Relaxed structures: Al2O3

The amount of H in Al2O3 was varied, by putting it in place of one O atom (site 1 of 3) in cells of 60, 40 and 20 atoms. In each cell the atoms and the lattice relaxed.

Al2O3 (C2/m), relaxed in r2SCAN+D3(BJ) (our DFT code):
{"group": "C2/m", "cell": {"a": 11.765, "b": 2.902, "c": 5.607, "beta": 104.05}, "sites": [["Al", "4i", 0.0906, 0, 0.2959], ["Al", "4i", 0.1581, 0.5, 0.8172], ["O", "4i", 0.0048, 0.5, 0.2431], ["O", "4i", 0.1614, 0, 0.6089], ["O", "4i", 0.1733, 0, 0.0664]]}

Al2O3 (C2/m), relaxed in CAM-B3LYP (VASP):
{"group": "C2/m", "cell": {"a": 11.9, "b": 2.895, "c": 5.535, "beta": 103.63}, "sites": [["Al", "4i", 0.0882, 0, 0.2933], ["Al", "4i", 0.1584, 0.5, 0.8167], ["O", "4i", 0.0035, 0.5, 0.2411], ["O", "4i", 0.1591, 0, 0.607], ["O", "4i", 0.1742, 0, 0.0689]]}

H substituting for O (site 1 of 3) in Al2O3 (C2/m), 2.78% H, spin-polarized, relaxed in HSE06 (our DFT code):
60
Lattice="4.528 -4.3532 5.4657 -4.528 -4.3532 -5.4657 7.276 4.3532 -5.5375" pbc="T T T"
Al 3.515 0 -9.477
H 3.653 0 -7.373
Al 0.72 -2.899 -7.129
O 1.651 -1.437 -6.834
Al 3.453 -1.472 -6.405
O -0.566 -2.888 -5.88
O 5.305 -1.424 -5.914
O 5.305 1.424 -5.914
O -2.538 -4.353 -5.26
O 3.327 -2.898 -5.122
O 3.336 0 -5.066
Al -0.746 -4.353 -4.511
Al 5.175 -2.914 -4.512
Al -0.744 -1.452 -4.504
Al 5.198 0 -4.508
Al 5.175 2.914 -4.512
O 1.1 -4.353 -4.184
O 6.999 -2.924 -4.23
O 1.097 -1.453 -4.182
O 7.044 0 -4.184
O 6.999 2.924 -4.23
Al 2.024 -2.904 -3.871
Al 7.961 -1.486 -3.9
Al 2.017 0 -3.876
Al 7.961 1.486 -3.9
O -1.029 -5.805 -3.363
O 4.833 -4.353 -3.374
O -1.029 -2.901 -3.363
O 4.888 -1.46 -3.38
O 4.888 1.46 -3.38
O 2.421 -5.798 -2.165
O 2.421 -2.909 -2.165
O 8.315 -1.483 -2.168
O 2.454 0 -2.2
O 8.315 1.483 -2.168
Al 5.22 -4.353 -1.662
Al 5.248 -1.454 -1.663
Al -0.674 -5.805 -1.64
Al -0.674 -2.902 -1.64
O 0.263 -7.257 -1.358
O 6.179 -2.917 -1.368
O 0.263 -1.45 -1.358
O 6.182 0 -1.366
O 0.261 -4.353 -1.338
Al 2.122 -7.26 -1.052
Al 2.122 -1.446 -1.052
Al 8.017 0 -1.061
Al 2.096 -4.353 -1.004
Al 7.981 -2.881 -0.939
O 3.941 -4.353 -0.399
O 3.962 -1.465 -0.414
O 9.834 0 -0.436
O 1.956 -5.811 0.347
O 1.956 -2.896 0.347
O 7.855 -1.455 0.344
Al 3.784 -2.901 0.962
O 5.625 -2.901 1.284
Al 6.552 -1.449 1.595
O 3.461 -4.353 2.113
Al 3.849 -4.353 3.83

H substituting for O (site 1 of 3) in Al2O3 (C2/m), 2.78% H, spin-polarized, relaxed in PBEsol (our DFT code):
60
Lattice="4.5328 -4.371 5.482 -4.5328 -4.371 -5.482 7.2868 4.371 -5.5566" pbc="T T T"
Al 3.529 0 -9.485
H 3.675 0 -7.45
Al 0.714 -2.912 -7.156
O 1.653 -1.443 -6.862
Al 3.456 -1.482 -6.43
O -0.564 -2.9 -5.888
O 5.314 -1.427 -5.93
O 5.314 1.427 -5.93
O -2.543 -4.371 -5.269
O 3.33 -2.912 -5.146
O 3.339 0 -5.104
Al -0.745 -4.371 -4.526
Al 5.181 -2.926 -4.527
Al -0.744 -1.458 -4.516
Al 5.208 0 -4.528
Al 5.181 2.926 -4.527
O 1.102 -4.371 -4.192
O 7.009 -2.939 -4.234
O 1.099 -1.458 -4.191
O 7.055 0 -4.197
O 7.009 2.939 -4.234
Al 2.034 -2.917 -3.879
Al 7.98 -1.492 -3.913
Al 2.028 0 -3.885
Al 7.98 1.492 -3.913
O -1.046 -5.827 -3.374
O 4.822 -4.371 -3.389
O -1.046 -2.915 -3.374
O 4.878 -1.464 -3.399
O 4.878 1.464 -3.399
O 2.442 -5.821 -2.168
O 2.442 -2.921 -2.168
O 8.338 -1.488 -2.173
O 2.475 0 -2.2
O 8.338 1.488 -2.173
Al 5.217 -4.371 -1.671
Al 5.247 -1.459 -1.674
Al -0.677 -5.829 -1.646
Al -0.677 -2.913 -1.646
O 0.267 -7.286 -1.361
O 6.186 -2.928 -1.38
O 0.267 -1.456 -1.361
O 6.189 0 -1.375
O 0.265 -4.371 -1.344
Al 2.126 -7.289 -1.051
Al 2.126 -1.453 -1.051
Al 8.026 0 -1.063
Al 2.102 -4.371 -1.007
Al 7.989 -2.889 -0.948
O 3.949 -4.371 -0.39
O 3.969 -1.471 -0.406
O 9.849 0 -0.431
O 1.957 -5.834 0.34
O 1.957 -2.908 0.34
O 7.863 -1.459 0.336
Al 3.788 -2.913 0.966
O 5.632 -2.913 1.291
Al 6.566 -1.454 1.603
O 3.451 -4.371 2.119
Al 3.849 -4.371 3.843

H substituting for O (site 1 of 3) in Al2O3 (C2/m), 2.78% H, spin-polarized, relaxed in r2SCAN (our DFT code):
60
Lattice="4.5319 -4.3557 5.4718 -4.5319 -4.3557 -5.4718 7.2807 4.3557 -5.5425" pbc="T T T"
Al 3.518 0 -9.483
H 3.651 0 -7.381
Al 0.718 -2.901 -7.136
O 1.652 -1.438 -6.842
Al 3.455 -1.471 -6.415
O -0.566 -2.89 -5.884
O 5.309 -1.424 -5.919
O 5.309 1.424 -5.919
O -2.542 -4.356 -5.266
O 3.328 -2.9 -5.129
O 3.338 0 -5.072
Al -0.747 -4.356 -4.515
Al 5.177 -2.915 -4.515
Al -0.745 -1.453 -4.507
Al 5.2 0 -4.512
Al 5.177 2.915 -4.515
O 1.1 -4.356 -4.187
O 7.002 -2.926 -4.232
O 1.096 -1.453 -4.185
O 7.047 0 -4.188
O 7.002 2.926 -4.232
Al 2.027 -2.906 -3.875
Al 7.968 -1.486 -3.904
Al 2.02 0 -3.88
Al 7.968 1.486 -3.904
O -1.032 -5.808 -3.365
O 4.833 -4.356 -3.376
O -1.032 -2.903 -3.365
O 4.887 -1.46 -3.383
O 4.887 1.46 -3.383
O 2.427 -5.801 -2.168
O 2.427 -2.91 -2.168
O 8.324 -1.483 -2.171
O 2.46 0 -2.203
O 8.324 1.483 -2.171
Al 5.221 -4.356 -1.663
Al 5.25 -1.454 -1.665
Al -0.675 -5.808 -1.641
Al -0.675 -2.903 -1.641
O 0.266 -7.261 -1.359
O 6.184 -2.918 -1.37
O 0.266 -1.45 -1.359
O 6.188 0 -1.368
O 0.263 -4.356 -1.34
Al 2.125 -7.265 -1.053
Al 2.125 -1.447 -1.053
Al 8.023 0 -1.061
Al 2.099 -4.356 -1.006
Al 7.986 -2.885 -0.943
O 3.944 -4.356 -0.396
O 3.966 -1.466 -0.412
O 9.842 0 -0.434
O 1.957 -5.814 0.346
O 1.957 -2.897 0.346
O 7.86 -1.456 0.343
Al 3.786 -2.903 0.965
O 5.628 -2.903 1.287
Al 6.559 -1.45 1.597
O 3.46 -4.356 2.117
Al 3.851 -4.356 3.835

H substituting for O (site 1 of 3) in Al2O3 (C2/m), 2.78% H, spin-polarized, relaxed in r2SCAN+D3(BJ) (our DFT code):
60
Lattice="4.5153 -4.3434 5.4585 -4.5153 -4.3434 -5.4585 7.2552 4.3434 -5.53" pbc="T T T"
Al 3.508 0 -9.46
H 3.65 0 -7.366
Al 0.713 -2.893 -7.12
O 1.647 -1.433 -6.827
Al 3.444 -1.466 -6.402
O -0.562 -2.882 -5.866
O 5.292 -1.419 -5.903
O 5.292 1.419 -5.903
O -2.534 -4.343 -5.256
O 3.316 -2.892 -5.12
O 3.325 0 -5.063
Al -0.745 -4.343 -4.504
Al 5.157 -2.907 -4.506
Al -0.744 -1.449 -4.496
Al 5.181 0 -4.501
Al 5.157 2.907 -4.506
O 1.095 -4.343 -4.175
O 6.976 -2.918 -4.222
O 1.091 -1.449 -4.173
O 7.021 0 -4.176
O 6.976 2.918 -4.222
Al 2.024 -2.898 -3.865
Al 7.942 -1.483 -3.895
Al 2.015 0 -3.87
Al 7.942 1.483 -3.895
O -1.037 -5.792 -3.356
O 4.806 -4.343 -3.369
O -1.037 -2.895 -3.356
O 4.861 -1.456 -3.375
O 4.861 1.456 -3.375
O 2.428 -5.785 -2.163
O 2.428 -2.902 -2.163
O 8.303 -1.48 -2.167
O 2.461 0 -2.198
O 8.303 1.48 -2.167
Al 5.199 -4.343 -1.66
Al 5.229 -1.45 -1.662
Al -0.675 -5.792 -1.637
Al -0.675 -2.895 -1.637
O 0.267 -7.241 -1.357
O 6.162 -2.91 -1.368
O 0.267 -1.446 -1.357
O 6.167 0 -1.367
O 0.265 -4.343 -1.338
Al 2.119 -7.244 -1.05
Al 2.119 -1.443 -1.05
Al 7.996 0 -1.059
Al 2.094 -4.343 -1.004
Al 7.959 -2.878 -0.943
O 3.932 -4.343 -0.392
O 3.953 -1.462 -0.408
O 9.808 0 -0.431
O 1.948 -5.798 0.342
O 1.948 -2.888 0.342
O 7.831 -1.451 0.338
Al 3.771 -2.894 0.963
O 5.606 -2.894 1.286
Al 6.539 -1.445 1.593
O 3.438 -4.343 2.113
Al 3.835 -4.343 3.826

H substituting for O (site 1 of 3) in Al2O3 (C2/m), 4.17% H, spin-polarized, relaxed in HSE06 (our DFT code):
40
Lattice="4.5269 1.4581 5.4619 -5.9082 4.3565 0.047 -1.3797 -5.8004 5.4943" pbc="T T T"
Al -2.063 1.435 1.015
Al 0.761 -0.131 1.571
O -2.312 2.886 2.137
O -2.457 0.009 2.156
O -4.89 1.44 3.43
H 0.919 0.153 3.53
Al -2.032 -2.896 3.848
Al -2.059 0.021 3.865
Al -2.052 2.926 3.871
O -1.09 -1.424 4.123
O -1.134 1.469 4.191
O -1.103 4.371 4.162
Al -5.17 -0.021 4.517
Al 0.699 -1.502 4.56
Al 0.677 1.532 4.589
O -3.299 -2.911 5.123
O 2.544 1.459 5.09
O -3.391 2.948 5.085
O -3.315 0.019 5.153
O -5.284 -1.441 5.794
O 0.575 -2.906 5.875
O 0.554 0.006 5.869
O 0.586 2.929 5.871
Al -3.469 -1.458 6.496
Al 2.371 0.011 6.468
Al -3.483 1.451 6.528
O -1.626 -1.456 6.808
O -1.641 1.504 6.847
O -1.747 4.348 6.767
O -1.584 -4.444 6.864
Al -0.72 -2.937 7.139
Al -0.737 0.024 7.121
Al -0.693 2.993 7.165
O 2.082 -1.455 7.604
O -3.811 -0.013 7.662
O -0.305 0.01 8.812
O -0.347 -2.899 8.853
Al -3.437 0.014 9.387
O 3.414 -2.896 9.62
Al -0.624 -1.427 9.96

H substituting for O (site 1 of 3) in Al2O3 (C2/m), 4.17% H, spin-polarized, relaxed in PBEsol (our DFT code):
40
Lattice="4.5047 1.4552 5.4835 -5.9053 4.3698 0.063 -1.4001 -5.827 5.5488" pbc="T T T"
Al -2.098 1.451 1.021
O -6.181 2.954 1.411
Al 0.802 -0.004 1.577
O -2.465 0.01 2.168
O -2.409 2.903 2.158
O -4.873 1.492 3.462
H 0.844 0.005 3.594
Al -2.07 -2.923 3.897
Al -2.085 0.003 3.89
Al -2.088 2.922 3.895
O -1.14 -1.452 4.194
O -1.145 1.46 4.199
O -1.124 4.366 4.191
Al 0.657 -1.491 4.634
Al -5.175 -0.012 4.551
Al 0.656 1.49 4.623
O 2.52 1.42 5.104
O -3.337 -2.939 5.184
O -3.335 0.021 5.192
O -3.381 2.95 5.175
O -5.305 -1.46 5.821
O 0.557 -2.922 5.911
O 0.538 -0.002 5.94
O 0.555 2.921 5.901
Al 2.394 0.009 6.521
Al -3.501 -1.467 6.558
Al -3.491 1.458 6.572
O -1.67 -4.421 6.882
O -1.655 -1.489 6.883
O -1.65 1.497 6.885
Al -0.725 -2.966 7.204
Al -0.762 0.001 7.182
Al -0.711 2.967 7.209
O 2.076 -1.461 7.651
O -3.782 0.001 7.705
O -0.368 -2.951 8.936
O -0.319 -0.002 8.876
Al -3.477 -0.007 9.449
O 3.382 -2.922 9.673
Al -0.671 -1.452 10.029

H substituting for O (site 1 of 3) in Al2O3 (C2/m), 4.17% H, spin-polarized, relaxed in r2SCAN (our DFT code):
40
Lattice="4.5358 1.4586 5.4653 -5.9155 4.3585 0.0434 -1.3781 -5.8032 5.4944" pbc="T T T"
Al -2.065 1.436 1.016
Al 0.759 -0.14 1.581
O -2.313 2.888 2.139
O -2.465 0.008 2.156
O -4.891 1.434 3.428
H 0.93 0.16 3.511
Al -2.032 -2.897 3.848
Al -2.062 0.021 3.866
Al -2.049 2.927 3.873
O -1.086 -1.424 4.12
O -1.13 1.468 4.191
O -1.098 4.373 4.163
Al -5.175 -0.022 4.519
Al 0.706 -1.504 4.553
Al 0.683 1.534 4.583
O -3.299 -2.911 5.124
O 2.55 1.46 5.093
O -3.392 2.948 5.082
O -3.316 0.018 5.155
O -5.289 -1.441 5.799
O 0.579 -2.908 5.875
O 0.557 0.005 5.861
O 0.591 2.93 5.869
Al -3.469 -1.458 6.497
Al 2.372 0.01 6.469
Al -3.485 1.451 6.529
O -1.625 -1.455 6.808
O -1.641 1.508 6.848
O -1.755 4.348 6.763
O -1.582 -4.45 6.869
Al -0.717 -2.938 7.137
Al -0.732 0.026 7.119
Al -0.687 3.001 7.166
O 2.081 -1.456 7.607
O -3.816 -0.014 7.665
O -0.298 0.01 8.813
O -0.338 -2.898 8.851
Al -3.433 0.014 9.389
O 3.425 -2.897 9.626
Al -0.618 -1.427 9.962

H substituting for O (site 1 of 3) in Al2O3 (C2/m), 4.17% H, spin-polarized, relaxed in r2SCAN+D3(BJ) (our DFT code):
40
Lattice="4.5195 1.4554 5.4473 -5.8938 4.3497 0.0426 -1.3717 -5.7904 5.4751" pbc="T T T"
Al -2.057 1.432 1.013
O -0.203 1.347 1.375
Al 0.758 -0.145 1.596
O -2.468 0.007 2.147
O -2.306 2.882 2.132
O -4.863 1.422 3.417
H 0.94 0.18 3.479
Al -2.026 -2.89 3.832
Al -2.058 0.021 3.852
Al -2.041 2.921 3.86
O -1.078 -1.42 4.098
O -1.091 4.364 4.15
O -1.125 1.464 4.176
Al 0.706 -1.507 4.531
Al -5.156 -0.025 4.509
Al 0.682 1.535 4.562
O -3.283 -2.903 5.109
O -3.302 0.016 5.142
O 2.542 1.457 5.078
O -3.379 2.943 5.065
O -5.272 -1.439 5.788
O 0.553 0.004 5.826
O 0.59 2.926 5.847
O 0.577 -2.904 5.852
Al 2.359 0.01 6.444
Al -3.455 -1.454 6.475
Al -3.472 1.447 6.507
O -1.752 4.339 6.741
O -1.617 -1.449 6.783
O -1.635 1.506 6.827
Al -0.713 -2.931 7.112
Al -0.723 0.029 7.094
Al -0.68 2.997 7.143
O 2.063 -1.453 7.579
O -3.811 -0.015 7.642
O -0.327 -2.886 8.82
O -0.289 0.01 8.786
Al -3.419 0.014 9.359
O 3.414 -2.889 9.594
Al -0.613 -1.423 9.932

H substituting for O (site 1 of 3) in Al2O3 (C2/m), 8.33% H, spin-polarized, relaxed in HSE06 (our DFT code):
20
Lattice="0.0028 -5.8178 -0.0203 5.8545 1.4517 -0.1679 -1.4873 -2.8894 5.6038" pbc="T T T"
O 1.974 0.003 0.239
O 1.93 -2.904 0.339
Al 3.816 -2.919 0.85
Al 3.792 0.005 0.897
O -0.249 -1.435 1.328
O -0.192 -4.414 1.357
Al 0.809 -5.857 1.618
Al 0.676 -2.907 1.654
O 3.458 -4.354 1.996
O 3.542 -1.476 1.982
O 0.942 -2.902 3.394
H 0.669 -5.749 3.597
Al 3.687 -4.349 3.75
Al 3.667 -1.424 3.74
O 4.632 -5.801 4.042
O 4.588 -2.881 4.081
Al 0.571 -7.28 4.584
Al 0.549 -4.311 4.617
O 2.414 -7.202 5.04
O 2.425 -4.397 5.05

H substituting for O (site 1 of 3) in Al2O3 (C2/m), 8.33% H, spin-polarized, relaxed in PBEsol (our DFT code):
20
Lattice="0.0041 -5.8467 -0.0209 5.8472 1.4576 -0.1845 -1.5003 -2.903 5.6258" pbc="T T T"
O 1.966 -0.001 0.244
O 1.923 -2.92 0.31
Al 3.82 -2.936 0.837
Al 3.796 0.005 0.881
O -0.235 -1.437 1.348
O -0.181 -4.44 1.373
Al 0.83 -5.884 1.656
Al 0.688 -2.922 1.661
O 3.433 -4.376 1.982
O 3.529 -1.486 1.962
O 0.947 -2.914 3.413
H 0.661 -5.777 3.575
Al 3.656 -4.372 3.744
Al 3.627 -1.426 3.731
O 4.61 -5.83 4.038
O 4.557 -2.892 4.078
Al 0.551 -7.321 4.605
Al 0.525 -4.33 4.633
O 2.399 -7.241 5.066
O 2.409 -4.42 5.068

H substituting for O (site 1 of 3) in Al2O3 (C2/m), 8.33% H, spin-polarized, relaxed in r2SCAN (our DFT code):
20
Lattice="0.0028 -5.8173 -0.0196 5.8705 1.4515 -0.1588 -1.4824 -2.8898 5.6067" pbc="T T T"
O 1.979 0.004 0.238
O 1.938 -2.904 0.345
Al 3.825 -2.919 0.862
Al 3.798 0.004 0.904
O -0.257 -1.437 1.323
O -0.199 -4.412 1.356
Al 0.806 -5.857 1.613
Al 0.677 -2.905 1.655
O 3.469 -4.355 2.01
O 3.547 -1.475 1.998
O 0.95 -2.903 3.394
H 0.686 -5.75 3.606
Al 3.707 -4.348 3.763
Al 3.693 -1.427 3.755
O 4.656 -5.8 4.055
O 4.617 -2.884 4.093
Al 0.584 -7.276 4.584
Al 0.563 -4.314 4.619
O 2.431 -7.203 5.049
O 2.441 -4.395 5.062

H substituting for O (site 1 of 3) in Al2O3 (C2/m), 8.33% H, spin-polarized, relaxed in r2SCAN+D3(BJ) (our DFT code):
20
Lattice="0.0038 -5.8083 -0.0225 5.8345 1.4483 -0.1755 -1.4899 -2.8823 5.5914" pbc="T T T"
O 1.964 0.002 0.237
O 1.922 -2.899 0.323
Al 3.809 -2.917 0.84
Al 3.78 0.005 0.884
O -0.246 -1.429 1.331
O -0.185 -4.412 1.36
Al 0.821 -5.85 1.63
Al 0.678 -2.902 1.646
O 3.435 -4.347 1.983
O 3.529 -1.477 1.966
O 0.946 -2.896 3.384
H 0.652 -5.734 3.578
Al 3.663 -4.34 3.732
Al 3.638 -1.419 3.721
O 4.609 -5.791 4.021
O 4.563 -2.873 4.064
Al 0.561 -7.265 4.567
Al 0.537 -4.302 4.603
O 2.4 -7.189 5.028
O 2.412 -4.389 5.036

H substituting for O (site 1 of 3) in Al2O3 (C2/m), 8.33% H, spin-polarized, relaxed in CAM-B3LYP (VASP):
20
Lattice="0.0001 -5.7874 -0.0151 5.8937 1.4468 -0.1088 -1.4408 -2.88 5.5988" pbc="T T T"
O 1.992 0.007 0.236
O 1.955 -2.888 0.401
Al 3.815 -2.897 0.916
Al 3.804 0.004 0.942
O -0.24 -4.37 1.329
O -0.276 -1.442 1.294
Al 0.763 -5.816 1.555
Al 0.664 -2.892 1.661
O 3.501 -4.34 2.065
O 3.546 -1.45 2.064
O 0.97 -2.888 3.388
H 0.788 -5.745 3.683
Al 3.775 -4.328 3.812
Al 3.783 -1.428 3.809
O 4.729 -5.768 4.102
O 4.707 -2.881 4.124
Al 0.642 -7.238 4.591
Al 0.631 -4.303 4.62
O 2.489 -7.175 5.069
O 2.492 -4.367 5.087
